Relaxed structures: C12H8Br2AuN4

Hydrostatic pressure was applied to C12H8Br2AuN4. The atoms and the lattice relaxed at each pressure.

C12H8Br2AuN4 (P-1), relaxed in HSE06+D3(BJ):
{"group": "P-1", "cell": {"a": 7.267, "b": 7.278, "c": 7.97, "alpha": 116.9, "beta": 107.07, "gamma": 98.05}, "sites": [["Au", "1a", 0, 0, 0], ["Br", "2i", 0.1598, 0.6965, 0.8371], ["C", "2i", 0.1097, 0.8578, 0.3061], ["C", "2i", 0.2083, 0.8726, 0.4908], ["C", "2i", 0.2756, 0.2194, 0.4418], ["C", "2i", 0.3505, 0.067, 0.656], ["C", "2i", 0.386, 0.243, 0.6292], ["C", "2i", 0.4629, 0.5537, 0.2143], ["H", "2i", 0.0005, 0.7071, 0.1727], ["H", "2i", 0.1715, 0.732, 0.5044], ["H", "2i", 0.2935, 0.3541, 0.4173], ["H", "2i", 0.4324, 0.0837, 0.8023], ["N", "2i", 0.1429, 0.0296, 0.2844], ["N", "2i", 0.337, 0.3902, 0.0938]]}

C12H8Br2AuN4 (P-1), at 2.5 GPa, relaxed in r2SCAN+D3(BJ):
{"group": "P-1", "cell": {"a": 6.68, "b": 7.065, "c": 7.663, "alpha": 63.1, "beta": 67.79, "gamma": 80.7}, "sites": [["Au", "1a", 0, 0, 0], ["Br", "2i", 0.1846, 0.138, 0.1676], ["C", "2i", 0.1106, 0.4527, 0.6993], ["C", "2i", 0.2052, 0.6259, 0.5149], ["C", "2i", 0.2807, 0.2194, 0.5533], ["C", "2i", 0.3481, 0.5957, 0.3442], ["C", "2i", 0.3887, 0.3874, 0.3662], ["C", "2i", 0.4519, 0.6581, 0.7939], ["H", "2i", 0.002, 0.4703, 0.8369], ["H", "2i", 0.1654, 0.7835, 0.5064], ["H", "2i", 0.3011, 0.0567, 0.5736], ["H", "2i", 0.4281, 0.7278, 0.1983], ["N", "2i", 0.1467, 0.254, 0.7155], ["N", "2i", 0.3133, 0.695, 0.92]]}

C12H8Br2AuN4 (P-1), at 2.5 GPa, relaxed in rVV10:
{"group": "P-1", "cell": {"a": 6.719, "b": 7.097, "c": 7.676, "alpha": 63.25, "beta": 67.92, "gamma": 80.1}, "sites": [["Au", "1a", 0, 0, 0], ["Br", "2i", 0.1951, 0.1372, 0.1679], ["C", "2i", 0.1093, 0.4539, 0.6988], ["C", "2i", 0.2036, 0.6262, 0.5152], ["C", "2i", 0.2845, 0.2189, 0.5527], ["C", "2i", 0.348, 0.5949, 0.3448], ["C", "2i", 0.3914, 0.3863, 0.3664], ["C", "2i", 0.4484, 0.659, 0.7943], ["H", "2i", 0.0015, 0.5271, 0.1645], ["H", "2i", 0.1619, 0.7844, 0.5067], ["H", "2i", 0.3076, 0.056, 0.5724], ["H", "2i", 0.4272, 0.7268, 0.1995], ["N", "2i", 0.1479, 0.2543, 0.7148], ["N", "2i", 0.3073, 0.6916, 0.9229]]}

C12H8Br2AuN4 (P-1), at 2.5 GPa, relaxed in HSE06+D3(BJ):
{"group": "P-1", "cell": {"a": 6.732, "b": 7.022, "c": 7.641, "alpha": 63.39, "beta": 67.61, "gamma": 81.22}, "sites": [["Au", "1a", 0, 0, 0], ["Br", "2i", 0.1836, 0.1379, 0.1676], ["C", "2i", 0.1092, 0.4542, 0.6983], ["C", "2i", 0.2049, 0.6277, 0.514], ["C", "2i", 0.2806, 0.2208, 0.5537], ["C", "2i", 0.3489, 0.5971, 0.3439], ["C", "2i", 0.3891, 0.3887, 0.3667], ["C", "2i", 0.452, 0.6583, 0.7934], ["H", "2i", 0.0012, 0.5273, 0.1647], ["H", "2i", 0.1646, 0.786, 0.5047], ["H", "2i", 0.3019, 0.0575, 0.5743], ["H", "2i", 0.4297, 0.7298, 0.1976], ["N", "2i", 0.1458, 0.2554, 0.7152], ["N", "2i", 0.3151, 0.6972, 0.918]]}

C12H8Br2AuN4 (P-1), at 5 GPa, relaxed in r2SCAN+D3(BJ):
{"group": "P-1", "cell": {"a": 6.401, "b": 6.929, "c": 7.498, "alpha": 63.26, "beta": 69.21, "gamma": 79.6}, "sites": [["Au", "1a", 0, 0, 0], ["Br", "2i", 0.2004, 0.1359, 0.1675], ["C", "2i", 0.1122, 0.4542, 0.7015], ["C", "2i", 0.2027, 0.6288, 0.5168], ["C", "2i", 0.2851, 0.2141, 0.5532], ["C", "2i", 0.3453, 0.5962, 0.3446], ["C", "2i", 0.3895, 0.3838, 0.3659], ["C", "2i", 0.4464, 0.6605, 0.7963], ["H", "2i", 0.0045, 0.4736, 0.8404], ["H", "2i", 0.1606, 0.7895, 0.5098], ["H", "2i", 0.3077, 0.0485, 0.5725], ["H", "2i", 0.4239, 0.7293, 0.1986], ["N", "2i", 0.151, 0.2516, 0.7164], ["N", "2i", 0.2988, 0.6873, 0.927]]}

C12H8Br2AuN4 (P-1), at 5 GPa, relaxed in rVV10:
{"group": "P-1", "cell": {"a": 6.433, "b": 6.981, "c": 7.517, "alpha": 63.25, "beta": 69.43, "gamma": 78.78}, "sites": [["Au", "1a", 0, 0, 0], ["Br", "2i", 0.2117, 0.1341, 0.1678], ["C", "2i", 0.1108, 0.4549, 0.7014], ["C", "2i", 0.2004, 0.6284, 0.5173], ["C", "2i", 0.2889, 0.2131, 0.5539], ["C", "2i", 0.3441, 0.5945, 0.3457], ["C", "2i", 0.3916, 0.3819, 0.3671], ["C", "2i", 0.4436, 0.6621, 0.7954], ["H", "2i", 0.0008, 0.4759, 0.8391], ["H", "2i", 0.1563, 0.7896, 0.51], ["H", "2i", 0.3145, 0.0473, 0.5731], ["H", "2i", 0.4216, 0.7272, 0.2002], ["N", "2i", 0.1524, 0.2516, 0.7166], ["N", "2i", 0.293, 0.6833, 0.928]]}

C12H8Br2AuN4 (P-1), at 5 GPa, relaxed in HSE06+D3(BJ):
{"group": "P-1", "cell": {"a": 6.432, "b": 6.893, "c": 7.489, "alpha": 63.41, "beta": 68.99, "gamma": 80.3}, "sites": [["Au", "1a", 0, 0, 0], ["Br", "2i", 0.1984, 0.1376, 0.167], ["C", "2i", 0.1101, 0.4564, 0.7003], ["C", "2i", 0.2018, 0.6321, 0.5155], ["C", "2i", 0.2853, 0.2175, 0.5533], ["C", "2i", 0.3459, 0.6002, 0.3435], ["C", "2i", 0.3902, 0.3879, 0.3657], ["C", "2i", 0.4463, 0.6579, 0.7963], ["H", "2i", 0.0001, 0.476, 0.8387], ["H", "2i", 0.1588, 0.7931, 0.5078], ["H", "2i", 0.3093, 0.0512, 0.5731], ["H", "2i", 0.4247, 0.7345, 0.1968], ["N", "2i", 0.15, 0.254, 0.7159], ["N", "2i", 0.3011, 0.69, 0.9242]]}

C12H8Br2AuN4 (P-1), at 7.5 GPa, relaxed in r2SCAN+D3(BJ):
{"group": "P-1", "cell": {"a": 6.185, "b": 6.848, "c": 7.393, "alpha": 63.22, "beta": 70.3, "gamma": 78.33}, "sites": [["Au", "1a", 0, 0, 0], ["Br", "2i", 0.2154, 0.132, 0.1674], ["C", "2i", 0.1139, 0.454, 0.704], ["C", "2i", 0.1997, 0.6292, 0.5186], ["C", "2i", 0.289, 0.2081, 0.5553], ["C", "2i", 0.3414, 0.5941, 0.3458], ["C", "2i", 0.3894, 0.3784, 0.3674], ["C", "2i", 0.443, 0.6643, 0.7966], ["H", "2i", 0.0071, 0.4754, 0.8433], ["H", "2i", 0.1552, 0.7924, 0.512], ["H", "2i", 0.3131, 0.0402, 0.5745], ["H", "2i", 0.4183, 0.7273, 0.1994], ["N", "2i", 0.1555, 0.2484, 0.7188], ["N", "2i", 0.2875, 0.6798, 0.9307]]}

C12H8Br2AuN4 (P-1), at 7.5 GPa, relaxed in rVV10:
{"group": "P-1", "cell": {"a": 6.223, "b": 6.903, "c": 7.409, "alpha": 63.13, "beta": 70.53, "gamma": 77.51}, "sites": [["Au", "1a", 0, 0, 0], ["Br", "2i", 0.2261, 0.1309, 0.1673], ["C", "2i", 0.1127, 0.4552, 0.7037], ["C", "2i", 0.198, 0.6293, 0.5187], ["C", "2i", 0.2925, 0.2075, 0.5559], ["C", "2i", 0.3407, 0.5928, 0.3464], ["C", "2i", 0.3915, 0.377, 0.3683], ["C", "2i", 0.4405, 0.6663, 0.7955], ["H", "2i", 0.0039, 0.478, 0.842], ["H", "2i", 0.1518, 0.793, 0.5116], ["H", "2i", 0.3191, 0.0396, 0.5751], ["H", "2i", 0.4168, 0.7255, 0.2003], ["N", "2i", 0.1566, 0.2488, 0.719], ["N", "2i", 0.2822, 0.6769, 0.9305]]}

C12H8Br2AuN4 (P-1), at 7.5 GPa, relaxed in HSE06+D3(BJ):
{"group": "P-1", "cell": {"a": 6.201, "b": 6.816, "c": 7.37, "alpha": 63.35, "beta": 70.26, "gamma": 78.96}, "sites": [["Au", "1a", 0, 0, 0], ["Br", "2i", 0.2135, 0.1332, 0.1675], ["C", "2i", 0.1119, 0.4556, 0.7033], ["C", "2i", 0.1987, 0.6318, 0.518], ["C", "2i", 0.2891, 0.2108, 0.5555], ["C", "2i", 0.3416, 0.5972, 0.3453], ["C", "2i", 0.3895, 0.3818, 0.3674], ["C", "2i", 0.4433, 0.6621, 0.7966], ["H", "2i", 0.0033, 0.4769, 0.8425], ["H", "2i", 0.1535, 0.7952, 0.511], ["H", "2i", 0.3148, 0.0424, 0.5751], ["H", "2i", 0.4184, 0.7316, 0.1983], ["N", "2i", 0.1545, 0.2503, 0.7186], ["N", "2i", 0.2895, 0.6817, 0.9287]]}

C12H8Br2AuN4 (P-1), at 10 GPa, relaxed in r2SCAN+D3(BJ):
{"group": "P-1", "cell": {"a": 6.031, "b": 6.779, "c": 7.298, "alpha": 63.25, "beta": 71.22, "gamma": 77.32}, "sites": [["Au", "1a", 0, 0, 0], ["Br", "2i", 0.2278, 0.1286, 0.1669], ["C", "2i", 0.1151, 0.4543, 0.7055], ["C", "2i", 0.1978, 0.6298, 0.5195], ["C", "2i", 0.2921, 0.2031, 0.557], ["C", "2i", 0.339, 0.592, 0.3464], ["C", "2i", 0.3897, 0.3736, 0.3687], ["C", "2i", 0.4406, 0.6688, 0.7968], ["H", "2i", 0.0084, 0.4775, 0.845], ["H", "2i", 0.1512, 0.7951, 0.5131], ["H", "2i", 0.3169, 0.0334, 0.5762], ["H", "2i", 0.4151, 0.725, 0.1997], ["N", "2i", 0.1591, 0.2461, 0.7204], ["N", "2i", 0.2787, 0.6753, 0.9323]]}

C12H8Br2AuN4 (P-1), at 10 GPa, relaxed in HSE06+D3(BJ):
{"group": "P-1", "cell": {"a": 6.033, "b": 6.743, "c": 7.289, "alpha": 63.27, "beta": 71.12, "gamma": 77.88}, "sites": [["Au", "1a", 0, 0, 0], ["Br", "2i", 0.2264, 0.1308, 0.1663], ["C", "2i", 0.114, 0.4557, 0.7047], ["C", "2i", 0.1975, 0.6325, 0.5186], ["C", "2i", 0.2913, 0.2052, 0.5569], ["C", "2i", 0.3391, 0.5952, 0.3455], ["C", "2i", 0.3889, 0.3767, 0.3683], ["C", "2i", 0.4411, 0.6664, 0.797], ["H", "2i", 0.0067, 0.4788, 0.8445], ["H", "2i", 0.1512, 0.7983, 0.5117], ["H", "2i", 0.3167, 0.0348, 0.5764], ["H", "2i", 0.4155, 0.7294, 0.1981], ["N", "2i", 0.1581, 0.2475, 0.7203], ["N", "2i", 0.2799, 0.675, 0.9311]]}
